Monoclinic WTiS2Se2 from first principles

This crystal was built from WMoS2Se2 (Cm; itself made from WS2 by substitution) by replacing Mo by Ti.

How was it computed?
The geometry is from PBE+D3(BJ) (VASP, 450 eV cutoff) under symmetry constraints.

Computing times, on virtual CPUs of a shared server
Method | k-points | One run
PBE+D3(BJ) (VASP) | 12×7×12 | 4.4 min on 2 CPUs
One run is the wall time to compute the 6-atom cell from scratch, at fixed geometry with those k-points, plus any analysis of its bands, orbitals and charges, which differs between methods.

The density of states is a broadened average over interpolated bands, and can be 20% or more from the value at the Fermi level itself. The formation energy's elemental references include the S8 molecule.

What does the calculation predict?
Property | PBE+D3(BJ)
Formation energy (eV/atom) | −0.897
Volume per atom (Å³) | 18.90
Density of states at E_F (states/eV per atom) | 0.44

It has no band gap in PBE+D3(BJ), and the states at the Fermi level are mainly W d and Ti d.

Where are the atoms?
The crystal is monoclinic (Cm). Its primitive cell in POSCAR format:
WTiS2Se2
1.0
0 3.2744 0
-0.8582 0 5.6979
6.1018 -1.6372 -0.1674
S Se Ti W
2 2 1 1
Direct
0.3687 0.785 0.7374
0.6287 0.8824 0.2573
0.8644 0.2836 0.7288
0.1336 0.3842 0.2672
0.9993 0.9773 0.9986
0.4992 0.5188 0.9985